Relaxed structures: Nb4N3

Shear strain was applied to Nb4N3 between [001] and [100]. The strain is the decrease of the right angle between them, in hundredths of a radian. Only the atoms relaxed in the strained cells.

Nb4N3 (I4/mmm), relaxed in r2SCAN (VASP):
{"group": "I4/mmm", "cell": {"a": 4.395, "c": 8.615}, "sites": [["N", "2a", 0, 0, 0], ["N", "4d", 0, 0.5, 0.25], ["Nb", "4c", 0, 0.5, 0], ["Nb", "4e", 0, 0, 0.2596]]}

Nb4N3 (I4/mmm), +2.25% shear strain between [001] and [100], relaxed in r2SCAN (VASP):
{"group": "C2/m", "cell": {"a": 9.584, "b": 4.395, "c": 4.395, "beta": 116.0}, "sites": [["N", "2a", 0, 0, 0], ["N", "4i", 0.25, 0.5, 0.2497], ["Nb", "2b", 0, 0.5, 0], ["Nb", "2c", 0, 0, 0.5], ["Nb", "4i", 0.2407, 0.5, 0.7406]]}

Nb4N3 (I4/mmm), +2.25% shear strain between [001] and [100], relaxed in PBEsol (VASP):
{"group": "C2/m", "cell": {"a": 9.537, "b": 4.359, "c": 4.359, "beta": 115.9}, "sites": [["N", "2a", 0, 0, 0], ["N", "4i", 0.25, 0.5, 0.2497], ["Nb", "2b", 0, 0.5, 0], ["Nb", "2c", 0, 0, 0.5], ["Nb", "4i", 0.2472, 0.5, 0.7471]]}

Nb4N3 (I4/mmm), +4.5% shear strain between [001] and [100], relaxed in r2SCAN (VASP):
{"group": "C2/m", "cell": {"a": 9.496, "b": 4.395, "c": 4.396, "beta": 114.97}, "sites": [["N", "2a", 0, 0, 0], ["N", "4i", 0.2499, 0.5, 0.2493], ["Nb", "2b", 0, 0.5, 0], ["Nb", "2c", 0, 0, 0.5], ["Nb", "4i", 0.2411, 0.5, 0.7411]]}

Nb4N3 (I4/mmm), +4.5% shear strain between [001] and [100], relaxed in PBEsol (VASP):
{"group": "C2/m", "cell": {"a": 9.45, "b": 4.359, "c": 4.36, "beta": 114.87}, "sites": [["N", "2a", 0, 0, 0], ["N", "4i", 0.25, 0.5, 0.2494], ["Nb", "2b", 0, 0.5, 0], ["Nb", "2c", 0, 0, 0.5], ["Nb", "4i", 0.2473, 0.5, 0.7468]]}

Nb4N3 (I4/mmm), +6.75% shear strain between [001] and [100], relaxed in r2SCAN (VASP):
{"group": "C2/m", "cell": {"a": 9.409, "b": 4.395, "c": 4.397, "beta": 113.93}, "sites": [["N", "2a", 0, 0, 0], ["N", "4i", 0.2498, 0.5, 0.2486], ["Nb", "2b", 0, 0.5, 0], ["Nb", "2c", 0, 0, 0.5], ["Nb", "4i", 0.2417, 0.5, 0.7412]]}

Nb4N3 (I4/mmm), +6.75% shear strain between [001] and [100], relaxed in PBEsol (VASP):
{"group": "C2/m", "cell": {"a": 9.364, "b": 4.359, "c": 4.361, "beta": 113.82}, "sites": [["N", "2a", 0, 0, 0], ["N", "4i", 0.25, 0.5, 0.2488], ["Nb", "2b", 0, 0.5, 0], ["Nb", "2c", 0, 0, 0.5], ["Nb", "4i", 0.2474, 0.5, 0.7463]]}
